Relaxed structures: USb2

In USb2, every U atom was replaced by Sc or La. Each began in the structure of USb2, and the atoms and the lattice relaxed within its symmetry.

ScSb2 (P4/nmm), held on the lattice of USb2, relaxed in PBEsol:
{"group": "P4/nmm", "origin": 2, "cell": {"a": 4.254, "c": 8.511}, "sites": [["Sb", "2a", 0.25, 0.75, 0], ["Sb", "2c", 0.25, 0.25, 0.6225], ["Sc", "2c", 0.25, 0.25, 0.2682]]}

ScSb2 (P4/nmm), held on the lattice of USb2, relaxed in r2SCAN:
{"group": "P4/nmm", "origin": 2, "cell": {"a": 4.33, "c": 8.951}, "sites": [["Sb", "2a", 0.25, 0.75, 0], ["Sb", "2c", 0.25, 0.25, 0.6164], ["Sc", "2c", 0.25, 0.25, 0.2697]]}
